Tetragonal Ti2RhCo3Pt2 from first principles

This crystal was derived from Ti2RhCo3Al2 (P4mm; itself made from TiCo2Al by substitution) by replacing Al by Pt.

We optimised the atoms and lattice with plane-wave r2SCAN in our DFT code, keeping the symmetry. We then ran PBEsol+SOC (VASP) on the result. For comparison we relaxed it with PBEsol (our DFT code).

Computing times, on virtual CPUs of a shared AMD EPYC server
Method | k-points | One run
r2SCAN (our DFT code) | 12×12×3 | 3.5 min on 1 CPU
PBEsol (our DFT code) | 12×12×3 | 1.9 min on 1 CPU
PBEsol+SOC (VASP) | 12×12×3 | not given
r2SCAN (our DFT code, second run) | 12×12×3 | 3.3 min on 1 CPU
HSE06 (VASP) | 12×12×4 | not given
PBEsol+DMFT (w2dynamics) | 14×14×4 | not given
One run is the wall time to compute the 8-atom cell from scratch, at fixed geometry with those k-points, plus any analysis of its bands, orbitals and charges, which differs between methods. HSE06 (VASP) takes its exact exchange from every second k-point along each axis. DMFT's k-points and times are for primitive cells, which can have fewer atoms, and one run covers its bands and all the iterations of its loop.

A machine-learned potential finds that this structure, once disturbed, distorts and gains at least 61 meV per atom. r2SCAN tends to overstate a metal's moments. The density of states is a broadened average over interpolated bands, and can be 20% or more from the value at the Fermi level itself. Bulk Ti2RhCo3Pt2 was computed with parallel spins. At its relaxed geometry under PBEsol, the lower of two antiparallel starts ends within 15 meV per magnetic atom, so the true order is left open. That test may not hold for r2SCAN, which finds much larger moments.

The crystal is tetragonal (P4mm). Its primitive cell in extended XYZ format, in Å:
8
Lattice="3.1319 0 0 0 3.1319 0 0 0 11.3329" pbc="T T T"
Pt 0 0 11.312
Pt 0 0 5.889
Ti 0 0 2.809
Ti 0 0 8.532
Co 1.566 1.566 1.363
Co 1.566 1.566 7.122
Co 1.566 1.566 9.884
Rh 1.566 1.566 4.087

Property | Method and value
Formation energy (eV/atom) | PBEsol gives −0.286
Spin moment per atom (μB) | PBEsol gives 0.46, PBEsol+SOC gives 0.48
Volume per atom (Å³) | PBEsol gives 13.23
Density of states at E_F (states/eV per atom) | PBEsol gives 1.28, PBEsol+SOC gives 1.24
Highest phonon at Γ (cm⁻¹) | PBEsol gives 242

The hybrid HSE06 in our DFT code has no result, as its electronic state failed the program's own checks. Dynamical mean-field theory (PBEsol+DMFT in w2dynamics; U = 7.3 eV and J = 0.88 eV on Co d; U = 4.5 eV and J = 0.67 eV on Rh d; U = 3.7 eV and J = 0.57 eV on Ti d) describes the paramagnet at 600 K. Such results depend on U and J. The paramagnet is a metal whose quasiparticles are damped, so its mass enhancement is rough. It has a mass enhancement of 2.5 and unscreened d moments of up to 1.1 μB.

At 0 K, r2SCAN finds it unstable against strain.